Relaxed structures: Ge5Si3

One point defect at a time was put into Ge5Si3: Si vacancy (site 1 of 3); Ge-on-Si antisite (site 1 of 3); Li interstitial. The perfect cell has 32 atoms. Its lattice was held, and the atoms relaxed.

A neutral Si vacancy (site 1 of 3) in Ge5Si3 (P3m1), 32-atom cell, relaxed in PBE (GPAW):
{"group": "P3m1", "cell": {"a": 7.973, "c": 13.082}, "sites": [["Ge", "1a", 0, 0, 0.1006], ["Ge", "1a", 0, 0, 0.5648], ["Ge", "1a", 0, 0, 0.9096], ["Ge", "1b", "1/3", "2/3", 0.8407], ["Ge", "1c", "2/3", "1/3", 0.3453], ["Ge", "3d", 0.1714, 0.3428, 0.3489], ["Ge", "3d", 0.3294, 0.1647, 0.8382], ["Ge", "3d", 0.5002, 0.0005, 0.0964], ["Ge", "3d", 0.5008, 0.0015, 0.9048], ["Ge", "3d", 0.5014, 0.0028, 0.5963], ["Si", "1b", "1/3", "2/3", 0.6535], ["Si", "1c", "2/3", "1/3", 0.1578], ["Si", "3d", 0.1678, 0.3356, 0.1612], ["Si", "3d", 0.3218, 0.1609, 0.6494], ["Si", "3d", 0.5017, 0.0035, 0.4118]]}

A neutral Ge-on-Si antisite (site 1 of 3) in Ge5Si3 (P3m1), 32-atom cell, relaxed in PBE (GPAW):
{"group": "P3m1", "cell": {"a": 7.973, "c": 13.082}, "sites": [["Ge", "1a", 0, 0, 0.097], ["Ge", "1a", 0, 0, 0.4071], ["Ge", "1a", 0, 0, 0.5958], ["Ge", "1a", 0, 0, 0.9068], ["Ge", "1b", "1/3", "2/3", 0.8405], ["Ge", "1c", "2/3", "1/3", 0.345], ["Ge", "3d", 0.0001, 0.5, 0.9068], ["Ge", "3d", 0.0001, 0.5001, 0.5922], ["Ge", "3d", 0.169, 0.3379, 0.3442], ["Ge", "3d", 0.3337, 0.1669, 0.8409], ["Ge", "3d", 0.5, 0.0001, 0.0964], ["Si", "1b", "1/3", "2/3", 0.6537], ["Si", "1c", "2/3", "1/3", 0.1577], ["Si", "3d", 0.167, 0.334, 0.1573], ["Si", "3d", 0.3342, 0.1671, 0.6544], ["Si", "3d", 0.5, 0, 0.4067]]}

A neutral Li interstitial in Ge5Si3 (P3m1), 32-atom cell, relaxed in PBE (GPAW):
{"group": "P3m1", "cell": {"a": 7.973, "c": 13.082}, "sites": [["Ge", "1a", 0, 0, 0.8397], ["Ge", "1b", "1/3", "2/3", 0.3451], ["Ge", "1c", "2/3", "1/3", 0.0934], ["Ge", "1c", "2/3", "1/3", 0.5953], ["Ge", "1c", "2/3", "1/3", 0.9033], ["Ge", "3d", 0.0017, 0.5009, 0.8401], ["Ge", "3d", 0.1661, 0.3323, 0.9065], ["Ge", "3d", 0.1663, 0.3325, 0.592], ["Ge", "3d", 0.1673, 0.3345, 0.0972], ["Ge", "3d", 0.3389, 0.1695, 0.3469], ["Li", "1a", 0, 0, 0.2536], ["Si", "1a", 0, 0, 0.6532], ["Si", "1b", "1/3", "2/3", 0.159], ["Si", "1c", "2/3", "1/3", 0.4103], ["Si", "3d", 0.0015, 0.5008, 0.6534], ["Si", "3d", 0.1673, 0.3346, 0.4065], ["Si", "3d", 0.3379, 0.169, 0.1571]]}
